Relaxed structures: Ga2AlB2As5

In Ga2AlB2As5, every As atom was replaced by N, P or Sb. Each began in the structure of Ga2AlB2As5, and the atoms and the lattice relaxed within its symmetry.

Ga2AlB2As5 (R3m), relaxed in r2SCAN+rVV10+SOC:
{"group": "R3m", "cell": {"a": 3.752, "c": 46.539}, "sites": [["Al", "3a", 0, 0, 0.4], ["As", "3a", 0, 0, 0.0463], ["As", "3a", 0, 0, 0.2496], ["As", "3a", 0, 0, 0.4523], ["As", "3a", 0, 0, 0.6412], ["As", "3a", 0, 0, 0.8582], ["B", "3a", 0, 0, 0.2053], ["B", "3a", 0, 0, 0.5968], ["Ga", "3a", 0, 0, 0.8059], ["Ga", "3a", 0, 0, 0.9945]]}

Ga2AlB2As5 (R3m), relaxed in r2SCAN0+SOC:
{"group": "R3m", "cell": {"a": 3.742, "c": 46.48}, "sites": [["Al", "3a", 0, 0, 0.6], ["As", "3a", 0, 0, 0.1417], ["As", "3a", 0, 0, 0.3589], ["As", "3a", 0, 0, 0.5477], ["As", "3a", 0, 0, 0.7504], ["As", "3a", 0, 0, 0.9537], ["B", "3a", 0, 0, 0.4033], ["B", "3a", 0, 0, 0.7947], ["Ga", "3a", 0, 0, 0.0055], ["Ga", "3a", 0, 0, 0.1941]]}

Ga2AlB2N5 (R3m), relaxed in r2SCAN:
{"group": "R3m", "cell": {"a": 2.937, "c": 36.089}, "sites": [["Al", "3a", 0, 0, 0.6004], ["B", "3a", 0, 0, 0.4026], ["B", "3a", 0, 0, 0.7927], ["Ga", "3a", 0, 0, 0.006], ["Ga", "3a", 0, 0, 0.1937], ["N", "3a", 0, 0, 0.1402], ["N", "3a", 0, 0, 0.3611], ["N", "3a", 0, 0, 0.5493], ["N", "3a", 0, 0, 0.7507], ["N", "3a", 0, 0, 0.9532]]}

Ga2AlB2N5 (R3m), relaxed in PBEsol:
{"group": "R3m", "cell": {"a": 2.931, "c": 36.142}, "sites": [["Al", "3a", 0, 0, 0.3996], ["B", "3a", 0, 0, 0.2072], ["B", "3a", 0, 0, 0.5972], ["Ga", "3a", 0, 0, 0.8065], ["Ga", "3a", 0, 0, 0.9939], ["N", "3a", 0, 0, 0.0467], ["N", "3a", 0, 0, 0.2493], ["N", "3a", 0, 0, 0.4508], ["N", "3a", 0, 0, 0.6387], ["N", "3a", 0, 0, 0.86]]}

Ga2AlB2N5 (R3m), relaxed in r2SCAN+rVV10+SOC:
{"group": "R3m", "cell": {"a": 2.931, "c": 36.053}, "sites": [["Al", "3a", 0, 0, 0.6004], ["B", "3a", 0, 0, 0.4026], ["B", "3a", 0, 0, 0.7928], ["Ga", "3a", 0, 0, 0.006], ["Ga", "3a", 0, 0, 0.1937], ["N", "3a", 0, 0, 0.1402], ["N", "3a", 0, 0, 0.3611], ["N", "3a", 0, 0, 0.5493], ["N", "3a", 0, 0, 0.7507], ["N", "3a", 0, 0, 0.9532]]}

Ga2AlB2N5 (R3m), relaxed in r2SCAN0+SOC:
{"group": "R3m", "cell": {"a": 2.92, "c": 35.889}, "sites": [["Al", "3a", 0, 0, 0.6004], ["B", "3a", 0, 0, 0.4027], ["B", "3a", 0, 0, 0.7928], ["Ga", "3a", 0, 0, 0.0061], ["Ga", "3a", 0, 0, 0.1937], ["N", "3a", 0, 0, 0.1403], ["N", "3a", 0, 0, 0.361], ["N", "3a", 0, 0, 0.5493], ["N", "3a", 0, 0, 0.7506], ["N", "3a", 0, 0, 0.9532]]}

Ga2AlB2N5 (R3m), relaxed in HSE06:
{"group": "R3m", "cell": {"a": 2.929, "c": 36.051}, "sites": [["Al", "3a", 0, 0, 0.3996], ["B", "3a", 0, 0, 0.2073], ["B", "3a", 0, 0, 0.5972], ["Ga", "3a", 0, 0, 0.8064], ["Ga", "3a", 0, 0, 0.9938], ["N", "3a", 0, 0, 0.0468], ["N", "3a", 0, 0, 0.2494], ["N", "3a", 0, 0, 0.4507], ["N", "3a", 0, 0, 0.6388], ["N", "3a", 0, 0, 0.8599]]}

Ga2AlB2P5 (R3m), relaxed in r2SCAN:
{"group": "R3m", "cell": {"a": 3.604, "c": 44.805}, "sites": [["Al", "3a", 0, 0, 0.5999], ["B", "3a", 0, 0, 0.4035], ["B", "3a", 0, 0, 0.7943], ["Ga", "3a", 0, 0, 0.006], ["Ga", "3a", 0, 0, 0.1935], ["P", "3a", 0, 0, 0.1412], ["P", "3a", 0, 0, 0.3596], ["P", "3a", 0, 0, 0.5474], ["P", "3a", 0, 0, 0.7506], ["P", "3a", 0, 0, 0.954]]}

Ga2AlB2P5 (R3m), relaxed in PBEsol:
{"group": "R3m", "cell": {"a": 3.584, "c": 44.772}, "sites": [["Al", "3a", 0, 0, 0.5997], ["B", "3a", 0, 0, 0.4038], ["B", "3a", 0, 0, 0.7943], ["Ga", "3a", 0, 0, 0.0061], ["Ga", "3a", 0, 0, 0.1931], ["P", "3a", 0, 0, 0.1408], ["P", "3a", 0, 0, 0.3601], ["P", "3a", 0, 0, 0.5473], ["P", "3a", 0, 0, 0.7506], ["P", "3a", 0, 0, 0.9543]]}

Ga2AlB2P5 (R3m), relaxed in r2SCAN+rVV10+SOC:
{"group": "R3m", "cell": {"a": 3.594, "c": 44.737}, "sites": [["Al", "3a", 0, 0, 0.4001], ["B", "3a", 0, 0, 0.2057], ["B", "3a", 0, 0, 0.5965], ["Ga", "3a", 0, 0, 0.8065], ["Ga", "3a", 0, 0, 0.9941], ["P", "3a", 0, 0, 0.0459], ["P", "3a", 0, 0, 0.2494], ["P", "3a", 0, 0, 0.4526], ["P", "3a", 0, 0, 0.6403], ["P", "3a", 0, 0, 0.8589]]}

Ga2AlB2P5 (R3m), relaxed in r2SCAN0+SOC:
{"group": "R3m", "cell": {"a": 3.587, "c": 44.702}, "sites": [["Al", "3a", 0, 0, 0.5999], ["B", "3a", 0, 0, 0.4036], ["B", "3a", 0, 0, 0.7943], ["Ga", "3a", 0, 0, 0.006], ["Ga", "3a", 0, 0, 0.1934], ["P", "3a", 0, 0, 0.1411], ["P", "3a", 0, 0, 0.3597], ["P", "3a", 0, 0, 0.5474], ["P", "3a", 0, 0, 0.7506], ["P", "3a", 0, 0, 0.9541]]}

Ga2AlB2P5 (R3m), relaxed in HSE06:
{"group": "R3m", "cell": {"a": 3.596, "c": 44.872}, "sites": [["Al", "3a", 0, 0, 0.5998], ["B", "3a", 0, 0, 0.4037], ["B", "3a", 0, 0, 0.7942], ["Ga", "3a", 0, 0, 0.006], ["Ga", "3a", 0, 0, 0.1933], ["P", "3a", 0, 0, 0.1409], ["P", "3a", 0, 0, 0.3599], ["P", "3a", 0, 0, 0.5475], ["P", "3a", 0, 0, 0.7506], ["P", "3a", 0, 0, 0.9541]]}

Ga2AlB2Sb5 (R3m), relaxed in r2SCAN:
{"group": "R3m", "cell": {"a": 4.093, "c": 50.731}, "sites": [["Al", "3a", 0, 0, 0.4002], ["B", "3a", 0, 0, 0.2048], ["B", "3a", 0, 0, 0.5965], ["Ga", "3a", 0, 0, 0.8059], ["Ga", "3a", 0, 0, 0.9947], ["Sb", "3a", 0, 0, 0.0463], ["Sb", "3a", 0, 0, 0.2497], ["Sb", "3a", 0, 0, 0.4525], ["Sb", "3a", 0, 0, 0.6416], ["Sb", "3a", 0, 0, 0.8579]]}

Ga2AlB2Sb5 (R3m), relaxed in PBEsol:
{"group": "R3m", "cell": {"a": 4.066, "c": 50.616}, "sites": [["Al", "3a", 0, 0, 0.5996], ["B", "3a", 0, 0, 0.4038], ["B", "3a", 0, 0, 0.7952], ["Ga", "3a", 0, 0, 0.0055], ["Ga", "3a", 0, 0, 0.1937], ["Sb", "3a", 0, 0, 0.1417], ["Sb", "3a", 0, 0, 0.3589], ["Sb", "3a", 0, 0, 0.5473], ["Sb", "3a", 0, 0, 0.7504], ["Sb", "3a", 0, 0, 0.9539]]}

Ga2AlB2Sb5 (R3m), relaxed in r2SCAN+rVV10+SOC:
{"group": "R3m", "cell": {"a": 4.075, "c": 50.584}, "sites": [["Al", "3a", 0, 0, 0.4002], ["B", "3a", 0, 0, 0.2048], ["B", "3a", 0, 0, 0.5964], ["Ga", "3a", 0, 0, 0.806], ["Ga", "3a", 0, 0, 0.9947], ["Sb", "3a", 0, 0, 0.0463], ["Sb", "3a", 0, 0, 0.2497], ["Sb", "3a", 0, 0, 0.4526], ["Sb", "3a", 0, 0, 0.6415], ["Sb", "3a", 0, 0, 0.8579]]}

Ga2AlB2Sb5 (R3m), relaxed in r2SCAN0+SOC:
{"group": "R3m", "cell": {"a": 4.059, "c": 50.548}, "sites": [["Al", "3a", 0, 0, 0.5999], ["B", "3a", 0, 0, 0.4032], ["B", "3a", 0, 0, 0.7951], ["Ga", "3a", 0, 0, 0.0053], ["Ga", "3a", 0, 0, 0.1943], ["Sb", "3a", 0, 0, 0.1423], ["Sb", "3a", 0, 0, 0.3582], ["Sb", "3a", 0, 0, 0.5476], ["Sb", "3a", 0, 0, 0.7503], ["Sb", "3a", 0, 0, 0.9537]]}

Ga2AlB2Sb5 (R3m), relaxed in HSE06:
{"group": "R3m", "cell": {"a": 4.076, "c": 50.798}, "sites": [["Al", "3a", 0, 0, 0.5999], ["B", "3a", 0, 0, 0.4033], ["B", "3a", 0, 0, 0.795], ["Ga", "3a", 0, 0, 0.0054], ["Ga", "3a", 0, 0, 0.1942], ["Sb", "3a", 0, 0, 0.1422], ["Sb", "3a", 0, 0, 0.3584], ["Sb", "3a", 0, 0, 0.5476], ["Sb", "3a", 0, 0, 0.7503], ["Sb", "3a", 0, 0, 0.9537]]}

Ga2AlB2P5 (R3m), held on the lattice of Ga2AlB2As5, relaxed in r2SCAN:
{"group": "R3m", "cell": {"a": 3.765, "c": 46.643}, "sites": [["Al", "3a", 0, 0, 0.3995], ["B", "3a", 0, 0, 0.2064], ["B", "3a", 0, 0, 0.5973], ["Ga", "3a", 0, 0, 0.8058], ["Ga", "3a", 0, 0, 0.9936], ["P", "3a", 0, 0, 0.0462], ["P", "3a", 0, 0, 0.2494], ["P", "3a", 0, 0, 0.4525], ["P", "3a", 0, 0, 0.6406], ["P", "3a", 0, 0, 0.8588]]}

Ga2AlB2P5 (R3m), held on the lattice of Ga2AlB2As5, relaxed in PBEsol:
{"group": "R3m", "cell": {"a": 3.748, "c": 46.634}, "sites": [["Al", "3a", 0, 0, 0.6004], ["B", "3a", 0, 0, 0.403], ["B", "3a", 0, 0, 0.7935], ["Ga", "3a", 0, 0, 0.0066], ["Ga", "3a", 0, 0, 0.1938], ["P", "3a", 0, 0, 0.1408], ["P", "3a", 0, 0, 0.3598], ["P", "3a", 0, 0, 0.5473], ["P", "3a", 0, 0, 0.7506], ["P", "3a", 0, 0, 0.9541]]}

Ga2AlB2P5 (R3m), held on the lattice of Ga2AlB2As5, relaxed in r2SCAN+rVV10+SOC:
{"group": "R3m", "cell": {"a": 3.752, "c": 46.539}, "sites": [["Al", "3a", 0, 0, 0.6005], ["B", "3a", 0, 0, 0.4028], ["B", "3a", 0, 0, 0.7937], ["Ga", "3a", 0, 0, 0.0064], ["Ga", "3a", 0, 0, 0.1941], ["P", "3a", 0, 0, 0.1412], ["P", "3a", 0, 0, 0.3594], ["P", "3a", 0, 0, 0.5474], ["P", "3a", 0, 0, 0.7506], ["P", "3a", 0, 0, 0.9539]]}

Ga2AlB2P5 (R3m), held on the lattice of Ga2AlB2As5, relaxed in r2SCAN0+SOC:
{"group": "R3m", "cell": {"a": 3.742, "c": 46.479}, "sites": [["Al", "3a", 0, 0, 0.6004], ["B", "3a", 0, 0, 0.4029], ["B", "3a", 0, 0, 0.7937], ["Ga", "3a", 0, 0, 0.0064], ["Ga", "3a", 0, 0, 0.1941], ["P", "3a", 0, 0, 0.1412], ["P", "3a", 0, 0, 0.3595], ["P", "3a", 0, 0, 0.5474], ["P", "3a", 0, 0, 0.7505], ["P", "3a", 0, 0, 0.9539]]}

Ga2AlB2P5 (R3m), held on the lattice of Ga2AlB2As5, relaxed in HSE06:
{"group": "R3m", "cell": {"a": 3.759, "c": 46.736}, "sites": [["Al", "3a", 0, 0, 0.6005], ["B", "3a", 0, 0, 0.4029], ["B", "3a", 0, 0, 0.7935], ["Ga", "3a", 0, 0, 0.0066], ["Ga", "3a", 0, 0, 0.194], ["P", "3a", 0, 0, 0.1409], ["P", "3a", 0, 0, 0.3597], ["P", "3a", 0, 0, 0.5475], ["P", "3a", 0, 0, 0.7505], ["P", "3a", 0, 0, 0.9538]]}
